Computed properties of Cu4AlGa2BS8 (C2)

Cu4AlGa2BS8 was built from CuGaS2 (I-42d) by making a 1 + 1 superlattice of Ga and Al (001) planes, then replacing 50% of the Al by B in an ordered pattern.

The geometry is from HSE06 (VASP, 520 eV cutoff) under symmetry constraints. Values from r2SCAN (VASP) follow a separate relaxation.

Computing times, on virtual CPUs of a shared AMD EPYC server
Method | k-points | One run
HSE06 (VASP) | 3×3×3 | 42 min on 16 CPUs
r2SCAN (VASP) | 4×4×4 | 4.4 min on 8 CPUs
HLE17 (VASP) | 4×4×4 | 10 min on 4 CPUs
One run is the wall time to compute the 16-atom cell from scratch, at fixed geometry with those k-points, plus any analysis of its bands, orbitals and charges, which differs between methods. Semilocal runs correct the energies, forces and stresses of HSE06 (VASP) for a coarse k-mesh, and a single run's time leaves them out.

The formation energy's elemental references include the S8 molecule. The HSE06 k-mesh is coarse, which can put its gap about 0.05 eV off.

The crystal is monoclinic (C2). Its primitive cell in fractional coordinates:
a, b, c = 6.291, 6.291, 7.466 Å; α, β, γ = 90.08°, 90.08°, 107.38°
S 0.8763 0.6204 0.4965
S 0.3898 0.1187 0.9651
S 0.8856 0.1255 0.2551
S 0.3898 0.6762 0.7493
S 0.3813 0.1102 0.5349
S 0.8796 0.6237 0.0035
S 0.8238 0.1102 0.7507
S 0.3745 0.6144 0.2449
Cu 0.4977 0.0023 0.25
Cu 0.0047 0.4953 0.75
Cu 0.0057 0.0073 0.9909
Cu 0.4927 0.4943 0.5091
B 0.4967 0.0033 0.75
Al 0.0026 0.4974 0.25
Ga 0.9951 0.9957 0.5141
Ga 0.5043 0.5049 0.9859

Property | Method and value
Band gap (eV) | HSE06 gives 2.77, r2SCAN gives 1.82
Formation energy (eV/atom) | HSE06 gives −0.696, r2SCAN gives −0.701
Volume per atom (Å³) | HSE06 gives 17.62, r2SCAN gives 17.34

In HSE06 the gap is direct in this ordered cell; the valence edge is mainly Cu d and S p; the conduction edge is mainly S s and Ga s.

At 0 K, the machine-learned potential PET-OMAD-S finds no imaginary vibration in a supercell of 64 atoms. Its HSE06 energy of mixing from Cu2AlGaS4 and Cu2GaBS4 in the I-4 structure is +17 meV/atom.